Relaxed structures: CuSn3O4

Biaxial strain was applied to CuSn3O4 in the (001) plane. Positive strain is tensile. Indices refer to the conventional cell of the ordered crystal (P4mm). The atoms and the rest of the lattice relaxed, so that the only stress is the imposed one.

CuSn3O4 (P4mm), +1% biaxial strain in the (001) plane, relaxed in r2SCAN+rVV10 (VASP):
{"group": "P4mm", "cell": {"a": 3.841, "c": 8.904}, "sites": [["Cu", "1a", 0, 0, 0.0624], ["O", "2c", 0, 0.5, 0.0247], ["O", "2c", 0, 0.5, 0.4976], ["Sn", "1a", 0, 0, 0.6253], ["Sn", "1b", 0.5, 0.5, 0.3676], ["Sn", "1b", 0.5, 0.5, 0.9001]]}

CuSn3O4 (P4mm), +2% biaxial strain in the (001) plane, relaxed in r2SCAN+rVV10 (VASP):
{"group": "P4mm", "cell": {"a": 3.879, "c": 8.807}, "sites": [["Cu", "1a", 0, 0, 0.0617], ["O", "2c", 0, 0.5, 0.0262], ["O", "2c", 0, 0.5, 0.4966], ["Sn", "1a", 0, 0, 0.6241], ["Sn", "1b", 0.5, 0.5, 0.3664], ["Sn", "1b", 0.5, 0.5, 0.9023]]}

CuSn3O4 (P4mm), +3% biaxial strain in the (001) plane, relaxed in r2SCAN+rVV10 (VASP):
{"group": "P4mm", "cell": {"a": 3.917, "c": 8.72}, "sites": [["Cu", "1a", 0, 0, 0.0602], ["O", "2c", 0, 0.5, 0.0272], ["O", "2c", 0, 0.5, 0.496], ["Sn", "1a", 0, 0, 0.6232], ["Sn", "1b", 0.5, 0.5, 0.3659], ["Sn", "1b", 0.5, 0.5, 0.9042]]}

CuSn3O4 (P4mm), +3% biaxial strain in the (001) plane, other dimensions held, relaxed in r2SCAN+rVV10 (VASP):
{"group": "P4mm", "cell": {"a": 3.917, "c": 8.998}, "sites": [["Cu", "1a", 0, 0, 0.0564], ["O", "2c", 0, 0.5, 0.0243], ["O", "2c", 0, 0.5, 0.4982], ["Sn", "1a", 0, 0, 0.6223], ["Sn", "1b", 0.5, 0.5, 0.3719], ["Sn", "1b", 0.5, 0.5, 0.9045]]}
